Relaxed structures: Y2LuScO6

In Y2LuScO6, every Y atom was replaced by Al or La. Each began in the structure of Y2LuScO6, and the atoms and the lattice relaxed within its symmetry.

Y2LuScO6 (P-6m2), relaxed in LDA (GPAW):
{"group": "P-6m2", "cell": {"a": 3.562, "c": 12.202}, "sites": [["Lu", "1d", "1/3", "2/3", 0.5], ["O", "1e", "2/3", "1/3", 0], ["O", "1f", "2/3", "1/3", 0.5], ["O", "2g", 0, 0, 0.1647], ["O", "2h", "1/3", "2/3", 0.3231], ["Sc", "1a", 0, 0, 0], ["Y", "2i", "2/3", "1/3", 0.2427]]}

Y2LuScO6 (P-6m2), relaxed in SCAN (GPAW):
{"group": "P-6m2", "cell": {"a": 3.603, "c": 12.427}, "sites": [["Lu", "1d", "1/3", "2/3", 0.5], ["O", "1e", "2/3", "1/3", 0], ["O", "1f", "2/3", "1/3", 0.5], ["O", "2g", 0, 0, 0.1643], ["O", "2h", "1/3", "2/3", 0.3244], ["Sc", "1a", 0, 0, 0], ["Y", "2i", "2/3", "1/3", 0.2433]]}

La2LuScO6 (P-6m2), relaxed in LDA (GPAW):
{"group": "P-6m2", "cell": {"a": 3.738, "c": 12.324}, "sites": [["La", "2i", "2/3", "1/3", 0.2428], ["Lu", "1d", "1/3", "2/3", 0.5], ["O", "1e", "2/3", "1/3", 0], ["O", "1f", "2/3", "1/3", 0.5], ["O", "2g", 0, 0, 0.1611], ["O", "2h", "1/3", "2/3", 0.3268], ["Sc", "1a", 0, 0, 0]]}

La2LuScO6 (P-6m2), held on the lattice of Y2LuScO6, relaxed in PBEsol (VASP):
{"group": "P-6m2", "cell": {"a": 3.599, "c": 12.377}, "sites": [["La", "2i", "2/3", "1/3", 0.2438], ["Lu", "1d", "1/3", "2/3", 0.5], ["O", "1e", "2/3", "1/3", 0], ["O", "1f", "2/3", "1/3", 0.5], ["O", "2g", 0, 0, 0.1601], ["O", "2h", "1/3", "2/3", 0.3293], ["Sc", "1a", 0, 0, 0]]}
